Relaxed structures: Pb3S2Se

In Pb3S2Se, one S atom in 10 was replaced by P, Cl or I. All runs used one cell of 30 atoms, in which the atoms and the lattice relaxed.

P substituting for S in Pb3S2Se (I4/mmm), 1 in 10, relaxed in PBEsol (VASP):
{"group": "I4", "cell": {"a": 9.434, "c": 17.834}, "sites": [["P", "2a", 0, 0, 0.4333], ["Pb", "2a", 0, 0, 0.2729], ["Pb", "2a", 0, 0, 0.5944], ["Pb", "2a", 0, 0, 0.9299], ["Pb", "8c", 0.0983, 0.292, 0.4298], ["Pb", "8c", 0.0988, 0.2993, 0.7713], ["Pb", "8c", 0.0995, 0.2997, 0.0991], ["S", "2a", 0, 0, 0.7668], ["S", "8c", 0.0999, 0.3003, 0.2659], ["S", "8c", 0.1039, 0.2974, 0.9339], ["Se", "2a", 0, 0, 0.0999], ["Se", "8c", 0.0999, 0.3, 0.6008]]}

Cl substituting for S in Pb3S2Se (I4/mmm), 1 in 10, relaxed in PBEsol (VASP):
{"group": "I4", "cell": {"a": 9.476, "c": 17.97}, "sites": [["Cl", "2a", 0, 0, 0.2347], ["Pb", "2a", 0, 0, 0.0634], ["Pb", "2a", 0, 0, 0.4097], ["Pb", "2a", 0, 0, 0.73], ["Pb", "8c", 0.1007, 0.3017, 0.9015], ["Pb", "8c", 0.1023, 0.3019, 0.5688], ["Pb", "8c", 0.1053, 0.3142, 0.2299], ["S", "2a", 0, 0, 0.5677], ["S", "8c", 0.0989, 0.301, 0.7329], ["S", "8c", 0.1001, 0.3001, 0.0663], ["Se", "2a", 0, 0, 0.9002], ["Se", "8c", 0.1003, 0.2996, 0.3991]]}

I substituting for S in Pb3S2Se (I4/mmm), 1 in 10, relaxed in PBEsol (VASP):
{"group": "I4", "cell": {"a": 9.522, "c": 18.08}, "sites": [["I", "2a", 0, 0, 0.4361], ["Pb", "2a", 0, 0, 0.2568], ["Pb", "2a", 0, 0, 0.6173], ["Pb", "2a", 0, 0, 0.9299], ["Pb", "8c", 0.1018, 0.3021, 0.1017], ["Pb", "8c", 0.1048, 0.3027, 0.7685], ["Pb", "8c", 0.109, 0.3257, 0.4294], ["S", "2a", 0, 0, 0.7713], ["S", "8c", 0.0994, 0.3007, 0.2662], ["S", "8c", 0.1071, 0.2973, 0.9329], ["Se", "2a", 0, 0, 0.0965], ["Se", "8c", 0.1, 0.2999, 0.5992]]}
